Cs2KOCl (P4/mmm)

This crystal was modelled from Cs2KOI (P4/mmm) by replacing I by Cl.

Structure relaxed by HSE06 in the program VASP. Relaxed separately: r2SCAN (VASP), the machine-learned potential SevenNet-l3i5 and r2SCAN+D4 (VASP).

Computing times, on virtual CPUs of a shared Intel Xeon server
Method | k-points | One run
HSE06 (VASP) | 4×4×4 | 5.1 min on 12 CPUs
r2SCAN (VASP) | 5×5×5 | 1.9 min on 1 CPU
r2SCAN+D4 (VASP) | 5×5×5 | 2.6 min on 1 CPU
MN12-SX (VASP) | 3×3×3 | 3.7 min on 1 CPU
SevenNet-l3i5 | n/a | under 1 s on 1 CPU
One run is the wall time to compute the 5-atom cell from scratch, at fixed geometry with those k-points, plus any analysis of its bands, orbitals and charges, which differs between methods. Semilocal runs correct the energies, forces and stresses of HSE06 (VASP) for a coarse k-mesh, and a single run's time leaves them out.

A machine-learned potential finds that this structure, once disturbed, distorts and gains at least 38 meV per atom. A review of the runs doubts the band gap from MN12-SX (VASP), as the run may have ended in a false, metastable or unconverged electronic or spin state.

Tetragonal, P4/mmm (No. 123), with a = 5.829 Å, c = 5.147 Å
O 1b (0, 0, 1/2)
K 1a (0, 0, 0)
Cl 1c (1/2, 1/2, 0)
Cs 2e (0, 1/2, 1/2)

Cs has 4 Cl at 3.89 and 2 O at 2.91 Å.

Property | Method and value
Band gap (eV) | HSE06 gives 1.63, r2SCAN gives 0.84, r2SCAN+D4 gives 0.84
Formation energy (eV/atom) | HSE06 gives −1.349, r2SCAN gives −1.521, SevenNet-l3i5 gives −1.342, r2SCAN+D4 gives −1.545
Volume per atom (Å³) | HSE06 gives 34.98, r2SCAN gives 34.52, SevenNet-l3i5 gives 36.35, r2SCAN+D4 gives 34.18
Bulk modulus (GPa) | SevenNet-l3i5 gives 15
Harmonic-mean electron mass (m_e) | r2SCAN gives 0.433
Harmonic-mean hole mass (m_e) | r2SCAN gives 0.94
Shear modulus (GPa) | SevenNet-l3i5 gives 6
Debye temperature from elasticity (K) | SevenNet-l3i5 gives 140

In HSE06 the gap is direct; the valence edge is mainly O p; the conduction edge is mainly Cs s, Cl s and K s. vdW-DF3-opt1 typically makes a semiconductor's gap 1.2 eV too narrow. VdW-DF3-opt1 in the program Quantum ESPRESSO disagrees on the band gap, giving 0.40 eV.

At 0 K, PBEsol in the program VASP finds it unstable, with imaginary vibration at the zone centre (down to 49i cm⁻¹).